Tetragonal MnNiCo2 from first principles

MnNiCo2 was built from MnFeCo2 (Cmm2; itself made from Fe by substitution) by replacing Fe by Ni.

PBE: plane-wave DFT (VASP), gave the structure
PET-OMat-S: machine-learned potential, relaxed for itself

Computing times, on virtual CPUs of a shared server
Method | k-points | One run
PBE (VASP) | 16×16×2 | 3 min on 12 CPUs
PET-OMat-S | n/a | under 1 s on 1 CPU
One run is the wall time to compute the 8-atom cell from scratch, at fixed geometry with those k-points, plus any analysis of its bands, orbitals and charges, which differs between methods.

The cell's proportions changed by 45% as it relaxed. The density of states is a broadened average over interpolated bands, and can be 20% or more from the value at the Fermi level itself. The formation energy's elemental references include antiferromagnetic fcc Mn. The spins were started parallel, and another order may lie lower.

The crystal is tetragonal (P4mm). Its primitive cell in POSCAR format:
MnNiCo2
1.0
1.7431 -1.7431 0
1.7431 1.7431 0
0 0 14.2194
Mn Ni Co
2 2 4
Direct
0.5 0.5 0.6207
0.5 0.5 0.375
0 0 0.0016
0 0 0.7492
0.5 0.5 0.8759
0 0 0.4973
0 0 0.2514
0.5 0.5 0.1289

Formation energy (eV/atom): PBE gives 0.040, PET-OMat-S gives 0.014
Spin moment per atom (μB): PBE gives 0.99
Volume per atom (Å³): PBE gives 10.80, PET-OMat-S gives 10.84
Bulk modulus (GPa): PET-OMat-S gives 148
Density of states at E_F (states/eV per atom): PBE gives 1.40

It has no band gap in PBE, and the states at the Fermi level are mainly Co d and Mn d. The force field MEAM disagrees on the bulk modulus, giving 187 GPa.

At 0 K, PET-OMat-S finds no imaginary vibration at the zone centre. In PBE it is unstable against its elements.